Relaxed structures: CsCuF4

In CsCuF4, every Cu atom was replaced by Ag or Au. Each began in the structure of CsCuF4, and the atoms and the lattice relaxed within its symmetry.

CsCuF4 (P4/mmm), unstable to distortion according to a learned potential, relaxed in PBEsol (VASP):
{"group": "P4/mmm", "cell": {"a": 3.886, "c": 6.202}, "sites": [["Cs", "1a", 0, 0, 0], ["Cu", "1d", 0.5, 0.5, 0.5], ["F", "2e", 0, 0.5, 0.5], ["F", "2h", 0.5, 0.5, 0.2081]]}

CsCuF4 (P4/mmm), unstable to distortion according to a learned potential, relaxed in LDA (GPAW):
{"group": "P4/mmm", "cell": {"a": 3.828, "c": 6.023}, "sites": [["Cs", "1a", 0, 0, 0], ["Cu", "1d", 0.5, 0.5, 0.5], ["F", "2e", 0, 0.5, 0.5], ["F", "2h", 0.5, 0.5, 0.2023]]}

CsCuF4 (P4/mmm), unstable to distortion according to a learned potential, relaxed in SCAN (VASP):
{"group": "P4/mmm", "cell": {"a": 3.888, "c": 6.147}, "sites": [["Cs", "1a", 0, 0, 0], ["Cu", "1d", 0.5, 0.5, 0.5], ["F", "2e", 0, 0.5, 0.5], ["F", "2h", 0.5, 0.5, 0.2083]]}

CsAgF4 (P4/mmm), unstable to distortion according to a learned potential, relaxed in PBEsol (VASP):
{"group": "P4/mmm", "cell": {"a": 4.158, "c": 6.392}, "sites": [["Ag", "1d", 0.5, 0.5, 0.5], ["Cs", "1a", 0, 0, 0], ["F", "2e", 0, 0.5, 0.5], ["F", "2h", 0.5, 0.5, 0.1922]]}

CsAgF4 (P4/mmm), unstable to distortion according to a learned potential, relaxed in LDA (GPAW):
{"group": "P4/mmm", "cell": {"a": 4.087, "c": 6.202}, "sites": [["Ag", "1d", 0.5, 0.5, 0.5], ["Cs", "1a", 0, 0, 0], ["F", "2e", 0, 0.5, 0.5], ["F", "2h", 0.5, 0.5, 0.1875]]}

CsAgF4 (P4/mmm), unstable to distortion according to a learned potential, relaxed in SCAN (VASP):
{"group": "P4/mmm", "cell": {"a": 4.168, "c": 6.333}, "sites": [["Ag", "1d", 0.5, 0.5, 0.5], ["Cs", "1a", 0, 0, 0], ["F", "2e", 0, 0.5, 0.5], ["F", "2h", 0.5, 0.5, 0.1913]]}

CsAuF4 (P4/mmm), unstable to distortion according to a learned potential, relaxed in r2SCAN (VASP):
{"group": "P4/mmm", "cell": {"a": 4.285, "c": 6.421}, "sites": [["Au", "1d", 0.5, 0.5, 0.5], ["Cs", "1a", 0, 0, 0], ["F", "2e", 0, 0.5, 0.5], ["F", "2h", 0.5, 0.5, 0.1921]]}

CsAuF4 (P4/mmm), unstable to distortion according to a learned potential, relaxed in PBEsol (VASP):
{"group": "P4/mmm", "cell": {"a": 4.269, "c": 6.421}, "sites": [["Au", "1d", 0.5, 0.5, 0.5], ["Cs", "1a", 0, 0, 0], ["F", "2e", 0, 0.5, 0.5], ["F", "2h", 0.5, 0.5, 0.1923]]}

CsAuF4 (P4/mmm), unstable to distortion according to a learned potential, relaxed in SCAN (VASP):
{"group": "P4/mmm", "cell": {"a": 4.277, "c": 6.363}, "sites": [["Au", "1d", 0.5, 0.5, 0.5], ["Cs", "1a", 0, 0, 0], ["F", "2e", 0, 0.5, 0.5], ["F", "2h", 0.5, 0.5, 0.192]]}

CsAuF4 (P4/mmm), unstable to distortion according to a learned potential, relaxed in LDA (SIESTA):
{"group": "P4/mmm", "cell": {"a": 4.207, "c": 6.229}, "sites": [["Au", "1d", 0.5, 0.5, 0.5], ["Cs", "1a", 0, 0, 0], ["F", "2e", 0, 0.5, 0.5], ["F", "2h", 0.5, 0.5, 0.1832]]}

CsAgF4 (P4/mmm), held on the lattice of CsCuF4, relaxed in r2SCAN (VASP):
{"group": "P4/mmm", "cell": {"a": 3.897, "c": 6.204}, "sites": [["Ag", "1d", 0.5, 0.5, 0.5], ["Cs", "1a", 0, 0, 0], ["F", "2e", 0, 0.5, 0.5], ["F", "2h", 0.5, 0.5, 0.1824]]}

CsAgF4 (P4/mmm), held on the lattice of CsCuF4, relaxed in PBEsol (VASP):
{"group": "P4/mmm", "cell": {"a": 3.886, "c": 6.202}, "sites": [["Ag", "1d", 0.5, 0.5, 0.5], ["Cs", "1a", 0, 0, 0], ["F", "2e", 0, 0.5, 0.5], ["F", "2h", 0.5, 0.5, 0.1818]]}

CsAgF4 (P4/mmm), held on the lattice of CsCuF4, relaxed in SCAN (VASP):
{"group": "P4/mmm", "cell": {"a": 3.888, "c": 6.147}, "sites": [["Ag", "1d", 0.5, 0.5, 0.5], ["Cs", "1a", 0, 0, 0], ["F", "2e", 0, 0.5, 0.5], ["F", "2h", 0.5, 0.5, 0.1815]]}

CsAgF4 (P4/mmm), held on the lattice of CsCuF4, relaxed in LDA (SIESTA):
{"group": "P4/mmm", "cell": {"a": 3.839, "c": 5.935}, "sites": [["Ag", "1d", 0.5, 0.5, 0.5], ["Cs", "1a", 0, 0, 0], ["F", "2e", 0, 0.5, 0.5], ["F", "2h", 0.5, 0.5, 0.1727]]}
